Relaxed structures: SnSiGe2

The amount of B in SnSiGe2 was varied, by putting it in place of one Si atom in cells of 32 and 16 atoms. In each cell the atoms and the lattice relaxed.

B substituting for Si in SnSiGe2 (P-4m2), 12.5% B, relaxed in r2SCAN (our DFT code):
{"group": "I-42m", "cell": {"a": 11.498, "c": 11.685}, "sites": [["B", "2a", 0, 0, 0], ["Ge", "8i", 0.1115, 0.1115, 0.8991], ["Ge", "8i", 0.1273, 0.1273, 0.3875], ["Ge", "16j", 0.1256, 0.3742, 0.6143], ["Si", "2b", 0, 0, 0.5], ["Si", "4c", 0, 0.5, 0], ["Si", "8i", 0.2451, 0.2451, 0.9992], ["Sn", "16j", 0.0022, 0.2458, 0.753]]}

B substituting for Si in SnSiGe2 (P-4m2), 12.5% B, relaxed in PBEsol (our DFT code):
{"group": "I-42m", "cell": {"a": 11.473, "c": 11.656}, "sites": [["B", "2a", 0, 0, 0], ["Ge", "8i", 0.1108, 0.1108, 0.8998], ["Ge", "8i", 0.1275, 0.1275, 0.3878], ["Ge", "16j", 0.1257, 0.3742, 0.6143], ["Si", "2b", 0, 0, 0.5], ["Si", "4c", 0, 0.5, 0], ["Si", "8i", 0.2446, 0.2446, 0.999], ["Sn", "16j", 0.0025, 0.2455, 0.7531]]}

B substituting for Si in SnSiGe2 (P-4m2), 12.5% B, relaxed in LDA (CP2K):
{"group": "I-42m", "cell": {"a": 11.338, "c": 11.473}, "sites": [["B", "2a", 0, 0, 0], ["Ge", "8i", 0.111, 0.111, 0.8987], ["Ge", "8i", 0.1274, 0.1274, 0.3867], ["Ge", "16j", 0.1257, 0.374, 0.6152], ["Si", "2b", 0, 0, 0.5], ["Si", "4c", 0, 0.5, 0], ["Si", "8i", 0.2448, 0.2448, 0.9989], ["Sn", "16j", 0.0022, 0.2457, 0.7532]]}

B substituting for Si in SnSiGe2 (P-4m2), 25% B, relaxed in r2SCAN (our DFT code):
{"group": "I-4m2", "cell": {"a": 8.018, "c": 11.734}, "sites": [["B", "2c", 0, 0.5, 0.25], ["Ge", "8i", 0, 0.249, 0.8637], ["Ge", "8i", 0, 0.2712, 0.3516], ["Si", "2d", 0, 0.5, 0.75], ["Si", "4e", 0, 0, 0.2517], ["Sn", "8g", 0.2449, 0.2449, 0.5]]}

B substituting for Si in SnSiGe2 (P-4m2), 25% B, relaxed in PBEsol (our DFT code):
{"group": "I-4m2", "cell": {"a": 7.994, "c": 11.709}, "sites": [["B", "2c", 0, 0.5, 0.25], ["Ge", "8i", 0, 0.249, 0.864], ["Ge", "8i", 0, 0.272, 0.3507], ["Si", "2d", 0, 0.5, 0.75], ["Si", "4e", 0, 0, 0.2517], ["Sn", "8g", 0.244, 0.244, 0.5]]}

B substituting for Si in SnSiGe2 (P-4m2), 25% B, relaxed in LDA (CP2K):
{"group": "I-4m2", "cell": {"a": 7.908, "c": 11.512}, "sites": [["B", "2c", 0, 0.5, 0.25], ["Ge", "8i", 0, 0.2487, 0.8647], ["Ge", "8i", 0, 0.272, 0.352], ["Si", "2d", 0, 0.5, 0.75], ["Si", "4e", 0, 0, 0.2521], ["Sn", "8g", 0.2449, 0.2449, 0.5]]}
